Relaxed structures: Pb2HfZrO6

In Pb2HfZrO6, every Pb atom was replaced by Ge, Sr, Sn or Ba. Each began in the structure of Pb2HfZrO6, and the atoms and the lattice relaxed within its symmetry.

Ge2HfZrO6 (P4/mmm), unstable to distortion according to a learned potential, relaxed in PBEsol (GPAW):
{"group": "P4/mmm", "cell": {"a": 4.076, "c": 8.152}, "sites": [["Ge", "2h", 0.5, 0.5, 0.2499], ["Hf", "1b", 0, 0, 0.5], ["O", "2e", 0, 0.5, 0.5], ["O", "2f", 0, 0.5, 0], ["O", "2g", 0, 0, 0.2501], ["Zr", "1a", 0, 0, 0]]}

Sn2HfZrO6 (P4/mmm), unstable to distortion according to a learned potential, relaxed in PBEsol (GPAW):
{"group": "P4/mmm", "cell": {"a": 4.116, "c": 8.234}, "sites": [["Hf", "1b", 0, 0, 0.5], ["O", "2e", 0, 0.5, 0.5], ["O", "2f", 0, 0.5, 0], ["O", "2g", 0, 0, 0.2502], ["Sn", "2h", 0.5, 0.5, 0.2501], ["Zr", "1a", 0, 0, 0]]}

Ba2HfZrO6 (P4/mmm), held on the lattice of Pb2HfZrO6, relaxed in PBEsol (GPAW):
{"group": "P4/mmm", "cell": {"a": 4.129, "c": 8.259}, "sites": [["Ba", "2h", 0.5, 0.5, 0.2501], ["Hf", "1b", 0, 0, 0.5], ["O", "2e", 0, 0.5, 0.5], ["O", "2f", 0, 0.5, 0], ["O", "2g", 0, 0, 0.2502], ["Zr", "1a", 0, 0, 0]]}
